Relaxed structures: GeSi3O8

One point defect at a time was put into GeSi3O8: O vacancy (site 3 of 4); O vacancy (site 4 of 4). The perfect cell has 36 atoms. Its lattice was held, and the atoms relaxed.

GeSi3O8 (Pmmm), relaxed in PBE (VASP):
{"group": "Pmmm", "cell": {"a": 2.746, "b": 6.065, "c": 6.097}, "sites": [["Ge", "1g", 0, 0.5, 0.5], ["O", "2o", 0.5, 0.1917, 0], ["O", "2p", 0.5, 0.2959, 0.5], ["O", "2q", 0, 0, 0.3075], ["O", "2r", 0, 0.5, 0.1853], ["Si", "1a", 0, 0, 0], ["Si", "1d", 0.5, 0, 0.5], ["Si", "1f", 0.5, 0.5, 0]]}

A neutral O vacancy (site 3 of 4) in GeSi3O8 (Pmmm), 36-atom cell, relaxed in PBE (VASP):
{"group": "Pmm2", "cell": {"a": 6.065, "b": 8.239, "c": 6.097}, "sites": [["Ge", "1c", 0.5, 0, 0.3835], ["Ge", "2h", 0.5, 0.3294, 0.5032], ["O", "1a", 0, 0, 0.3091], ["O", "1a", 0, 0, 0.6983], ["O", "1c", 0.5, 0, 0.853], ["O", "2f", 0.1922, 0.5, 0.003], ["O", "2f", 0.2968, 0.5, 0.5021], ["O", "2g", 0, 0.332, 0.6971], ["O", "2g", 0, 0.3344, 0.3104], ["O", "2h", 0.5, 0.3333, 0.1853], ["O", "2h", 0.5, 0.3356, 0.8146], ["O", "4i", 0.1931, 0.1668, 0.0074], ["O", "4i", 0.2973, 0.1627, 0.4998], ["Si", "1a", 0, 0, 0.9992], ["Si", "1b", 0, 0.5, 0.5039], ["Si", "1d", 0.5, 0.5, 0.0029], ["Si", "2g", 0, 0.166, 0.5032], ["Si", "2g", 0, 0.334, 0.0076], ["Si", "2h", 0.5, 0.1732, 0.9914]]}

A neutral O vacancy (site 4 of 4) in GeSi3O8 (Pmmm), 36-atom cell, relaxed in PBE (VASP):
{"group": "Pmm2", "cell": {"a": 6.097, "b": 8.239, "c": 6.065}, "sites": [["Ge", "1d", 0.5, 0.5, 0.5011], ["Ge", "2h", 0.5, 0.1662, 0.4987], ["O", "1a", 0, 0, 0.8013], ["O", "1c", 0.5, 0, 0.2959], ["O", "1c", 0.5, 0, 0.7036], ["O", "2f", 0.1857, 0.5, 0.5018], ["O", "2f", 0.3078, 0.5, 0.9988], ["O", "2g", 0, 0.3306, 0.8084], ["O", "2g", 0, 0.3347, 0.1932], ["O", "2h", 0.5, 0.3319, 0.704], ["O", "2h", 0.5, 0.3336, 0.2961], ["O", "4i", 0.1847, 0.1647, 0.4931], ["O", "4i", 0.3079, 0.1651, 0.0016], ["Si", "1a", 0, 0, 0.5141], ["Si", "1b", 0, 0.5, 0.9977], ["Si", "1c", 0.5, 0, 0.0008], ["Si", "2g", 0, 0.1603, 0.0072], ["Si", "2g", 0, 0.3334, 0.4987], ["Si", "2h", 0.5, 0.3333, 0.0006]]}
